Relaxed structures: YbCd2

One point defect at a time was put into YbCd2: Yb-on-Cd antisite (6-fold site); Cd vacancy (12-fold site). The perfect cell has 36 atoms. Its lattice was held, and the atoms relaxed.

A neutral Yb-on-Cd antisite (6-fold site) in YbCd2 (P63/mmc), 36-atom cell, relaxed in r2SCAN:
{"group": "R-3", "cell": {"a": 10.325, "c": 28.279}, "sites": [["Cd", "3b", 0, 0, 0.5], ["Cd", "6c", 0, 0, 0.166], ["Cd", "6c", 0, 0, 0.3334], ["Cd", "18f", 0.0008, 0.1774, 0.9148], ["Cd", "18f", 0.0041, 0.171, 0.2496], ["Cd", "18f", 0.0042, 0.8324, 0.4171], ["Yb", "3a", 0, 0, 0], ["Yb", "18f", 0.0006, 0.338, 0.0192], ["Yb", "18f", 0.0033, 0.329, 0.1449]]}

A neutral Yb-on-Cd antisite (6-fold site) in YbCd2 (P63/mmc), 36-atom cell, relaxed in PBEsol:
{"group": "R-3", "cell": {"a": 10.21, "c": 27.969}, "sites": [["Cd", "3b", 0, 0, 0.5], ["Cd", "6c", 0, 0, 0.1664], ["Cd", "6c", 0, 0, 0.3334], ["Cd", "18f", 0.001, 0.1768, 0.9146], ["Cd", "18f", 0.0036, 0.8322, 0.417], ["Cd", "18f", 0.0042, 0.1712, 0.2497], ["Yb", "3a", 0, 0, 0], ["Yb", "18f", 0.0005, 0.3373, 0.0193], ["Yb", "18f", 0.0033, 0.3296, 0.1452]]}

A neutral Cd vacancy (12-fold site) in YbCd2 (P63/mmc), 36-atom cell, relaxed in r2SCAN:
{"group": "C2", "cell": {"a": 17.883, "b": 10.325, "c": 11.153, "beta": 122.31}, "sites": [["Cd", "2b", 0, 0.7469, 0.5], ["Cd", "4c", 0.0797, 0.8185, 0.0001], ["Cd", "4c", 0.0812, 0.5022, 0.4983], ["Cd", "4c", 0.0818, 0.4199, 0.2461], ["Cd", "4c", 0.0828, 0.9166, 0.7521], ["Cd", "4c", 0.0844, 0.342, 0], ["Cd", "4c", 0.0853, 0.0012, 0.5005], ["Cd", "4c", 0.1634, 0.088, 0.0006], ["Cd", "4c", 0.1657, 0.2456, 0.4995], ["Cd", "4c", 0.2483, 0.3307, 0.9998], ["Cd", "4c", 0.2487, 0.9156, 0.2496], ["Cd", "4c", 0.2489, 0.002, 0.5023], ["Yb", "4c", 0.0626, 0.2513, 0.6915], ["Yb", "4c", 0.0635, 0.0815, 0.1903], ["Yb", "4c", 0.104, 0.7485, 0.3109], ["Yb", "4c", 0.1054, 0.584, 0.8081], ["Yb", "4c", 0.2321, 0.5835, 0.189], ["Yb", "4c", 0.2325, 0.7518, 0.692]]}

A neutral Cd vacancy (12-fold site) in YbCd2 (P63/mmc), 36-atom cell, relaxed in PBEsol:
{"group": "C2", "cell": {"a": 17.684, "b": 10.21, "c": 11.03, "beta": 122.3}, "sites": [["Cd", "2b", 0, 0.7469, 0.5], ["Cd", "4c", 0.0798, 0.8172, 0.0001], ["Cd", "4c", 0.0814, 0.502, 0.4987], ["Cd", "4c", 0.0818, 0.4212, 0.2458], ["Cd", "4c", 0.0827, 0.9165, 0.7521], ["Cd", "4c", 0.0844, 0.3422, 0], ["Cd", "4c", 0.0852, 0.0012, 0.5006], ["Cd", "4c", 0.1632, 0.0879, 0.0006], ["Cd", "4c", 0.1657, 0.2461, 0.4992], ["Cd", "4c", 0.2483, 0.3308, 0.9998], ["Cd", "4c", 0.2486, 0.9157, 0.2493], ["Cd", "4c", 0.2488, 0.002, 0.5019], ["Yb", "4c", 0.0627, 0.2513, 0.6917], ["Yb", "4c", 0.0635, 0.0816, 0.1903], ["Yb", "4c", 0.104, 0.7486, 0.311], ["Yb", "4c", 0.1051, 0.5839, 0.8082], ["Yb", "4c", 0.2321, 0.5833, 0.1895], ["Yb", "4c", 0.2324, 0.7516, 0.6921]]}
